Relaxed structures: WP

Films of WP with (11-20) faces were cut to different thicknesses. Each has the bulk's composition, and bare surfaces. The in-plane lattice was held at the bulk's, and all atoms relaxed.

The (11-20) surface of WP (P-6m2), 11.2 Å film, relaxed in PBEsol (VASP):
14
Lattice="3.1925 0 0 0 5.5671 0 0 0 22.6426" pbc="T T F"
P 1.596 0.788 6.302
W 0 2.596 6.807
W 0 0.072 8.106
P 1.596 3.79 8.073
P 1.596 0.989 9.704
W 0 2.844 9.7
W 0 0.067 11.321
P 1.596 3.756 11.321
P 1.596 0.989 12.939
W 0 2.844 12.943
W 0 0.072 14.537
P 1.596 3.79 14.569
W 0 2.596 15.836
P 1.596 0.788 16.341
